Li2Pt4BiAsO8 (P4mm)

Li2Pt4BiAsO8 was built from LiPd2BiO4 (P4/nmm) by replacing 50% of the Bi by As in an ordered pattern, then replacing Pd by Pt.

Method
PBE: plane-wave DFT (Quantum ESPRESSO), gave the structure
HSE06@PBE: hybrid DFT (GPAW), at the PBE geometry
SevenNet-0: machine-learned potential, relaxed for itself

Computing times, on virtual CPUs of a shared server
Method | k-points | One run
PBE (Quantum ESPRESSO) | 5×5×8 | 2.2 min on 8 CPUs
r2SCAN (VASP) | 5×5×8 | not given
HSE06@PBE (GPAW) | 3×3×4 | not given
SevenNet-0 | n/a | under 1 s on 1 CPU
One run is the wall time to compute the 16-atom cell from scratch, at fixed geometry with those k-points, plus any analysis of its bands, orbitals and charges, which differs between methods.

The HSE06@PBE k-mesh misses a band edge, which was reached by a step of 0.31 eV along the PBE bands. Spin-orbit coupling is left out of the properties listed below, though the crystal holds Bi and Pt.

Structure
The crystal is tetragonal (P4mm). Its primitive cell in POSCAR format:
Li2Pt4BiAsO8
1.0
6.9228 0 0
0 6.9228 0
0 0 4.3983
Li O Pt As Bi
2 8 4 1 1
Direct
0 0 0.5087
0.5 0.5 0.5087
0.2264 0 0.7647
0 0.7606 0.2485
0.7736 0 0.7647
0.2606 0.5 0.2485
0 0.2394 0.2485
0.5 0.2736 0.7647
0.7394 0.5 0.2485
0.5 0.7264 0.7647
0.2509 0.2491 0.0049
0.2509 0.7509 0.0049
0.7491 0.7509 0.0049
0.7491 0.2491 0.0049
0 0.5 0.4589
0.5 0 0.4512

Properties
Property | Method and value
Band gap (eV) | PBE gives 0.53, HSE06@PBE gives 1.62
Formation energy (eV/atom) | PBE gives −0.976, SevenNet-0 gives −0.977
Volume per atom (Å³) | PBE gives 13.17, SevenNet-0 gives 13.24
Bulk modulus (GPa) | SevenNet-0 gives 74
Harmonic-mean electron mass (m_e) | PBE gives 0.417
Harmonic-mean hole mass (m_e) | PBE gives 0.57

In PBE the gap is indirect; the valence edge is mainly Pt d and O p.

Stability
At 0 K, SevenNet-0 finds no imaginary vibration in a supercell of 32 atoms.